Monoclinic TiSnSi2O8 from first principles

This crystal was derived from SiO2 (P41212) by replacing 50% of the Si by Ge in an ordered pattern, then replacing 50% of the Ge by Sn in an ordered pattern, then replacing Ge by Ti.

Method
Structure relaxed by r2SCAN in the program VASP. Also run on that structure: the hybrid PBE0 (VASP). Relaxed separately: PBEsol (GPAW).

Computing times, on virtual CPUs of a shared Intel Xeon server
Method | k-points | One run
r2SCAN (VASP) | 6×6×4 | not given
r2SCAN (GPAW) | 6×6×4 | 6 min on 8 CPUs
PBEsol (GPAW) | 6×6×4 | 4.2 min on 4 CPUs
rSCAN (GPAW) | 6×6×4 | 7.9 min on 8 CPUs
PBE0 (VASP) | 3×3×2 | not given
One run is the wall time to compute the 12-atom cell from scratch, at fixed geometry with those k-points, plus any analysis of its bands, orbitals and charges, which differs between methods.

An atom moved by 1.2 Å as the cell relaxed, so its bonds may not be those that it was built with.

Structure
The crystal is monoclinic (C2). Its primitive cell in fractional coordinates:
a, b, c = 5.462, 5.462, 7.55 Å; α, β, γ = 90.36°, 90.36°, 91.92°
O 0.9976 0.7923 0.4161
O 0.1068 0.2935 0.8157
O 0.7065 0.8932 0.6843
O 0.2014 0.4761 0.1392
O 0.2077 0.0024 0.0839
O 0.5239 0.7986 0.3608
O 0.5567 0.3001 0.9486
O 0.6999 0.4433 0.5514
Si 0.7328 0.7317 0.5043
Si 0.2683 0.2672 0.9957
Sn 0.7664 0.2336 0.75
Ti 0.2321 0.7679 0.25

Properties
Property | Method and value
Band gap (eV) | r2SCAN gives 4.27, PBE0 gives 6.20, PBEsol gives 3.61
Formation energy (eV/atom) | r2SCAN gives −2.677, PBEsol gives −2.460
Volume per atom (Å³) | r2SCAN gives 18.76, PBEsol gives 18.78
Harmonic-mean electron mass (m_e) | r2SCAN gives 0.993, PBEsol gives 1.053

In r2SCAN the gap is nearly direct; the valence edge is mainly O p; the conduction edge is mainly Sn s, O p and O s. Local-orbital PBEsol in the program GPAW disagrees on the harmonic-mean electron mass, giving 2.572 m_e. The force field rigid-ion Morse has no result, as it relaxes the crystal to another structure.

Stability
At 0 K, the machine-learned potential MACE-MPA-0+D3(BJ) finds no imaginary vibration in a supercell of 48 atoms.